Relaxed structures: Hf2TaNb2C5

Shear strain was applied to Hf2TaNb2C5 between [100] and [010]. The strain is the decrease of the right angle between them, in hundredths of a radian. Indices refer to the conventional cell of the ordered crystal (C2/m). Only the atoms relaxed in the strained cells.

Hf2TaNb2C5 (C2/m), relaxed in PBEsol (VASP):
{"group": "C2/m", "cell": {"a": 10.572, "b": 3.181, "c": 7.807, "beta": 119.51}, "sites": [["C", "2a", 0, 0, 0], ["C", "4i", 0.0952, 0.5, 0.3985], ["C", "4i", 0.1969, 0, 0.7999], ["Hf", "4i", 0.1999, 0, 0.2998], ["Nb", "4i", 0.101, 0.5, 0.9033], ["Ta", "2c", 0, 0, 0.5]]}

Hf2TaNb2C5 (C2/m), +1.12% shear strain between [100] and [010], relaxed in r2SCAN (VASP):
{"group": "P-1", "cell": {"a": 3.202, "b": 5.537, "c": 7.169, "alpha": 75.19, "beta": 77.23, "gamma": 73.84}, "sites": [["C", "1a", 0, 0, 0], ["C", "2i", 0.1971, 0.4052, 0.2009], ["C", "2i", 0.4046, 0.7919, 0.399], ["Hf", "2i", 0.1998, 0.9004, 0.7004], ["Nb", "2i", 0.3979, 0.299, 0.9035], ["Ta", "1g", 0, 0.5, 0.5]]}

Hf2TaNb2C5 (C2/m), +1.12% shear strain between [100] and [010], relaxed in PBEsol (VASP):
{"group": "P-1", "cell": {"a": 3.181, "b": 5.503, "c": 7.121, "alpha": 75.18, "beta": 77.23, "gamma": 73.84}, "sites": [["C", "1a", 0, 0, 0], ["C", "2i", 0.1971, 0.4061, 0.2001], ["C", "2i", 0.4049, 0.7919, 0.3985], ["Hf", "2i", 0.2001, 0.8999, 0.7002], ["Nb", "2i", 0.3983, 0.2987, 0.9033], ["Ta", "1g", 0, 0.5, 0.5]]}

Hf2TaNb2C5 (C2/m), +2.25% shear strain between [100] and [010], relaxed in r2SCAN (VASP):
{"group": "P-1", "cell": {"a": 3.202, "b": 5.52, "c": 7.166, "alpha": 75.31, "beta": 77.36, "gamma": 74.43}, "sites": [["C", "1a", 0, 0, 0], ["C", "2i", 0.1973, 0.4052, 0.2009], ["C", "2i", 0.4047, 0.7919, 0.399], ["Hf", "2i", 0.2001, 0.9004, 0.7004], ["Nb", "2i", 0.3969, 0.2991, 0.9035], ["Ta", "1g", 0, 0.5, 0.5]]}

Hf2TaNb2C5 (C2/m), +2.25% shear strain between [100] and [010], relaxed in PBEsol (VASP):
{"group": "P-1", "cell": {"a": 3.181, "b": 5.486, "c": 7.118, "alpha": 75.31, "beta": 77.35, "gamma": 74.44}, "sites": [["C", "1a", 0, 0, 0], ["C", "2i", 0.1972, 0.4061, 0.2001], ["C", "2i", 0.405, 0.7919, 0.3985], ["Hf", "2i", 0.2003, 0.8999, 0.7002], ["Nb", "2i", 0.3976, 0.2988, 0.9033], ["Ta", "1g", 0, 0.5, 0.5]]}
